Crystal record: CaTi2Pb2 (P4/nmm)

The starting structure is that of CaBe2Ge2 (P4/nmm), with Ge replaced by Pb and Be replaced by Ti.

PBEsol: plane-wave DFT (VASP), gave the structure
MACE-MPA-0: machine-learned potential, relaxed for itself
LAK: meta-GGA DFT (VASP), at the PBEsol geometry

Computing times, on virtual CPUs of a shared server
Method | k-points | One run
PBEsol (VASP) | 7×7×2 | 5 min on 1 CPU
LAK (VASP) | 7×7×2 | 8.7 min on 1 CPU
MACE-MPA-0 | n/a | under 1 s on 1 CPU
One run is the wall time to compute the 10-atom cell from scratch, at fixed geometry with those k-points, plus any analysis of its bands, orbitals and charges, which differs between methods.

A machine-learned potential finds that this structure, once disturbed, distorts and gains at least 140 meV per atom. The density of states is a broadened average over interpolated bands, and can be 20% or more from the value at the Fermi level itself.

Method | Formation energy (eV/atom) | Volume per atom (Å³) | Bulk modulus (GPa) | Density of states at E_F (states/eV per atom)
PBEsol | 0.146 | 25.17 | n/a | 1.70
MACE-MPA-0 | 0.132 | 26.19 | 49 | n/a
LAK | n/a | n/a | n/a | 1.21

It has no band gap in PBEsol, and the states at the Fermi level are mainly Ti d.

At 0 K, MACE-MPA-0 finds it unstable, with imaginary vibration in a supercell of 40 atoms (down to 39i cm⁻¹). In PBEsol it is unstable against its elements.

The crystal is tetragonal (P4/nmm). Its primitive cell in JSON:
{"lattice_angstrom": [[4.4383, 0.0, 0.0], [0.0, 4.4383, 0.0], [0.0, 0.0, 12.7759]], "species": ["Ca", "Ca", "Ti", "Ti", "Ti", "Ti", "Pb", "Pb", "Pb", "Pb"], "fractional": [[0.5, 0.0, 0.7339], [0.0, 0.5, 0.2661], [0.0, 0.5, 0.8588], [0.5, 0.0, 0.1412], [0.5, 0.5, 0.5], [0.0, 0.0, 0.5], [0.5, 0.5, 0.0], [0.0, 0.0, 0.0], [0.5, 0.0, 0.355], [0.0, 0.5, 0.645]]}